Crystal record: HfTi2SiO8 (Pmm2)

This crystal was derived from HfTi2GeO8 (Pmm2; itself made from TiO2 by substitution) by replacing Ge by Si.

How was it computed?
The geometry is from PBEsol (VASP, 520 eV cutoff) under symmetry constraints. Single-point runs followed with G0W0@PBE (VASP). Values from the machine-learned potential MACE-MPA-0 follow a separate relaxation.

Computing times, on virtual CPUs of a shared server
Method | k-points | One run
PBEsol (VASP) | 7×7×3 | 2.3 min on 1 CPU
revTPSS (VASP) | 7×7×3 | 8 min on 2 CPUs
G0W0@PBE (VASP) | 3×3×1 | 6.5 min on 8 CPUs
MACE-MPA-0 | n/a | under 1 s on 1 CPU
One run is the wall time to compute the 12-atom cell from scratch, at fixed geometry with those k-points, plus any analysis of its bands, orbitals and charges, which differs between methods.

The G0W0@PBE k-mesh misses a band edge, which was reached by a step of 0.23 eV along the PBEsol bands.

Where are the atoms?
The crystal is orthorhombic (Pmm2). Its primitive cell in JSON:
{"lattice_angstrom": [[3.7362, 0.0, 0.0], [0.0, 3.732, 0.0], [0.0, 0.0, 9.7727]], "species": ["O", "O", "O", "O", "O", "O", "O", "O", "Ti", "Ti", "Si", "Hf"], "fractional": [[0.5, 0.0, 0.4455], [0.0, 0.0, 0.195], [0.5, 0.0, 0.0357], [0.0, 0.0, 0.7879], [0.0, 0.5, 0.9372], [0.5, 0.5, 0.7298], [0.0, 0.5, 0.5823], [0.5, 0.5, 0.2866], [0.0, 0.0, 0.9891], [0.5, 0.0, 0.2384], [0.0, 0.5, 0.7604], [0.5, 0.5, 0.512]]}

What does the calculation predict?
Band gap (eV): PBEsol gives 1.65, G0W0@PBE gives 3.67
Formation energy (eV/atom): PBEsol gives −3.115, MACE-MPA-0 gives −3.152
Volume per atom (Å³): PBEsol gives 11.36, MACE-MPA-0 gives 11.72
Mean electronic permittivity: PBEsol gives 5.20

In PBEsol the gap is indirect; the valence edge is mainly O p; the conduction edge is mainly Ti d.

What is known of its stability?
At 0 K, PBEsol finds it unstable, with imaginary vibration at the zone centre (down to 47i cm⁻¹).